Computed properties of NiCuIn2 (P2/m)

NiCuIn2 was derived from NiAuIn2 (P2/m; itself made from NiIn by substitution) by replacing Au by Cu.

The geometry is from PBEsol (VASP, 500 eV cutoff) under symmetry constraints. Values from the machine-learned potential MACE-MPA-0 follow a separate relaxation.

Computing times, on virtual CPUs of a shared server
Method | k-points | One run
PBEsol (VASP) | 6×7×4 | 2.6 min on 8 CPUs
MACE-MPA-0 | n/a | under 1 s on 1 CPU
One run is the wall time to compute the 12-atom cell from scratch, at fixed geometry with those k-points, plus any analysis of its bands, orbitals and charges, which differs between methods.

The density of states is a broadened average over interpolated bands, and can be 20% or more from the value at the Fermi level itself. The properties listed below are for a state with no moment on Ni.

The crystal is monoclinic (P2/m). Its primitive cell in JSON:
{"lattice_angstrom": [[0.0, 0.0562, 5.3003], [4.3832, 0.0, 0.0], [0.0, 8.9554, 0.0479]], "species": ["Ni", "Ni", "Ni", "In", "In", "In", "In", "In", "In", "Cu", "Cu", "Cu"], "fractional": [[0.5, 0.0, 0.5], [0.0, 0.0, 0.5], [0.5, 0.0, 0.0], [0.7523, 0.5, 0.4258], [0.2477, 0.5, 0.5742], [0.7436, 0.0, 0.7468], [0.2591, 0.5, 0.9207], [0.7409, 0.5, 0.0793], [0.2564, 0.0, 0.2532], [0.2453, 0.0, 0.7487], [0.7547, 0.0, 0.2513], [0.0, 0.0, 0.0]]}

Property | PBEsol | MACE-MPA-0
Formation energy (eV/atom) | −0.142 | −0.100
Volume per atom (Å³) | 17.34 | 18.34
Bulk modulus (GPa) | n/a | 83
Density of states within 0.4 eV of E_F (states/eV per atom) | 0.36 | n/a
Highest phonon at Γ (cm⁻¹) | n/a | 215

It has no band gap in PBEsol, and the states at the Fermi level are mainly Ni d and In p.

At 0 K, local-orbital LDA in the program SIESTA finds no imaginary vibration at the zone centre.